Relaxed structures: InGaAlAs3

In InGaAlAs3, every As atom was replaced by P or Sb. Each began in the structure of InGaAlAs3, and the atoms and the lattice relaxed within its symmetry.

InGaAlAs3 (P3m1), relaxed in PBE+D3(BJ) (GPAW):
{"group": "P3m1", "cell": {"a": 4.114, "c": 10.113}, "sites": [["Al", "1b", "1/3", "2/3", 0.3267], ["As", "1a", 0, 0, 0.2518], ["As", "1b", "1/3", "2/3", 0.5683], ["As", "1c", "2/3", "1/3", 0.9282], ["Ga", "1a", 0, 0, 0.0068], ["In", "1c", "2/3", "1/3", 0.6682]]}

InGaAlAs3 (P3m1), relaxed in optB88-vdW (CP2K):
{"group": "P3m1", "cell": {"a": 4.174, "c": 10.261}, "sites": [["Al", "1b", "1/3", "2/3", 0.3271], ["As", "1a", 0, 0, 0.2519], ["As", "1b", "1/3", "2/3", 0.5679], ["As", "1c", "2/3", "1/3", 0.9287], ["Ga", "1a", 0, 0, 0.006], ["In", "1c", "2/3", "1/3", 0.6684]]}

InGaAlP3 (P3m1), relaxed in PBE+D3(BJ) (GPAW):
{"group": "P3m1", "cell": {"a": 3.961, "c": 9.742}, "sites": [["Al", "1b", "1/3", "2/3", 0.3266], ["Ga", "1a", 0, 0, 0.0072], ["In", "1c", "2/3", "1/3", 0.6681], ["P", "1a", 0, 0, 0.2521], ["P", "1b", "1/3", "2/3", 0.5675], ["P", "1c", "2/3", "1/3", 0.9285]]}

InGaAlSb3 (P3m1), relaxed in PBE+D3(BJ) (GPAW):
{"group": "P3m1", "cell": {"a": 4.429, "c": 10.877}, "sites": [["Al", "1b", "1/3", "2/3", 0.327], ["Ga", "1a", 0, 0, 0.0051], ["In", "1c", "2/3", "1/3", 0.6691], ["Sb", "1a", 0, 0, 0.2502], ["Sb", "1b", "1/3", "2/3", 0.5709], ["Sb", "1c", "2/3", "1/3", 0.9276]]}

InGaAlSb3 (P3m1), relaxed in optB88-vdW (CP2K):
{"group": "P3m1", "cell": {"a": 4.515, "c": 11.085}, "sites": [["Al", "1b", "1/3", "2/3", 0.3276], ["Ga", "1a", 0, 0, 0.0049], ["In", "1c", "2/3", "1/3", 0.6686], ["Sb", "1a", 0, 0, 0.2507], ["Sb", "1b", "1/3", "2/3", 0.5708], ["Sb", "1c", "2/3", "1/3", 0.9273]]}

InGaAlP3 (P3m1), held on the lattice of InGaAlAs3, relaxed in PBEsol (VASP):
{"group": "P3m1", "cell": {"a": 4.106, "c": 10.09}, "sites": [["Al", "1b", "1/3", "2/3", 0.3276], ["Ga", "1a", 0, 0, 0.0074], ["In", "1c", "2/3", "1/3", 0.6668], ["P", "1a", 0, 0, 0.2504], ["P", "1b", "1/3", "2/3", 0.5691], ["P", "1c", "2/3", "1/3", 0.9287]]}

InGaAlP3 (P3m1), held on the lattice of InGaAlAs3, relaxed in PBE+D3(BJ) (GPAW):
{"group": "P3m1", "cell": {"a": 4.114, "c": 10.113}, "sites": [["Al", "1b", "1/3", "2/3", 0.328], ["Ga", "1a", 0, 0, 0.0076], ["In", "1c", "2/3", "1/3", 0.6661], ["P", "1a", 0, 0, 0.2521], ["P", "1b", "1/3", "2/3", 0.5684], ["P", "1c", "2/3", "1/3", 0.9278]]}
